Crystal record: Ag2SiTe3 (Cc)

This crystal was derived from Ag2GeTe3 (Cc; itself made from Cu2GeSe3 by substitution) by replacing Ge by Si.

How was it computed?
We optimised the atoms and lattice with plane-wave PBEsol in VASP, keeping the symmetry. For comparison we relaxed it with the machine-learned potential MACE-MPA-0.

Computing times, on virtual CPUs of a shared server
Method | k-points | One run
PBEsol (VASP) | 5×5×4 | 3.6 min on 6 CPUs
MACE-MPA-0 | n/a | under 1 s on 1 CPU
One run is the wall time to compute the 12-atom cell from scratch, at fixed geometry with those k-points, plus any analysis of its bands, orbitals and charges, which differs between methods.

Spin-orbit coupling is left out of the properties listed below, though the crystal holds Te.

Where are the atoms?
data_Ag2SiTe3
_symmetry_space_group_name_H-M 'Cc'
_symmetry_Int_Tables_number 9
_cell_length_a 7.463
_cell_length_b 13.285
_cell_length_c 7.45
_cell_angle_alpha 90
_cell_angle_beta 107.57
_cell_angle_gamma 90
loop_
_atom_site_label
_atom_site_fract_x
_atom_site_fract_y
_atom_site_fract_z
Si1 0.4043 0.0812 0.4844
Ag1 0.4351 0.5896 0.0134
Ag2 0.4204 0.2382 0.0003
Te1 0.0539 0.0858 0.3975
Te2 0.0389 0.7358 0.3832
Te3 0.0434 0.4273 0.3543

Si has 4 Te at 2.50 to 2.64 Å; Ag has 4 Te at 2.71 to 2.81 Å.

What does the calculation predict?
Property | Method and value
Band gap (eV) | PBEsol gives 0.23
Formation energy (eV/atom) | PBEsol gives −0.024, MACE-MPA-0 gives −0.101
Volume per atom (Å³) | PBEsol gives 29.34, MACE-MPA-0 gives 31.42
Bulk modulus (GPa) | MACE-MPA-0 gives 35

The PBEsol gap is so narrow that the bands may be crossed or inverted.

What is known of its stability?
At 0 K, MACE-MPA-0 finds no imaginary vibration at the zone centre.